Crystal record: Ba2SrCaNb4O12 (I4/mmm)

Ba2SrCaNb4O12 was modelled from BaSrNb2O6 (P4/mmm; itself made from SrTiO3 by substitution) by replacing 50% of the Sr by Ca in an ordered pattern.

r2SCAN: meta-GGA DFT (VASP), gave the structure
MACE-MPA-0: machine-learned potential, relaxed for itself

Computing times, on virtual CPUs of a shared server
Method | k-points | One run
r2SCAN (VASP) | 6×6×6 | not given
r2SCAN (GPAW) | 6×6×6 | 56 min on 8 CPUs
MS2 (VASP) | 6×6×6 | not given
MACE-MPA-0 | n/a | 1.1 s on 1 CPU
One run is the wall time to compute the 20-atom cell from scratch, at fixed geometry with those k-points, plus any analysis of its bands, orbitals and charges, which differs between methods.

The density of states is a broadened average over interpolated bands, and can be 20% or more from the value at the Fermi level itself. The k-mesh alone can make changes of about 3% in the density of states, so its trend here is hardly resolved.

data_Ba2SrCaNb4O12
_symmetry_space_group_name_H-M 'I4/mmm'
_symmetry_Int_Tables_number 139
_cell_length_a 5.737
_cell_length_b 5.737
_cell_length_c 16.244
_cell_angle_alpha 90
_cell_angle_beta 90
_cell_angle_gamma 90
loop_
_atom_site_label
_atom_site_fract_x
_atom_site_fract_y
_atom_site_fract_z
O1 0.2489 0.2489 0.1206
O2 0 0.5 0
O3 0 0.5 0.25
Ca1 0 0 0
Sr1 0 0 0.5
Nb1 0 0.5 0.1226
Ba1 0 0 0.2496

Method | Formation energy (eV/atom) | Volume per atom (Å³) | Density of states within 0.4 eV of E_F (states/eV per atom)
r2SCAN | −3.128 | 13.37 | 0.25
MACE-MPA-0 | −2.885 | 13.81 | n/a

It has no band gap in r2SCAN, and the states at the Fermi level are mainly Nb d.

At 0 K, MACE-MPA-0 finds it unstable, with imaginary vibration at the zone centre (down to 107i cm⁻¹).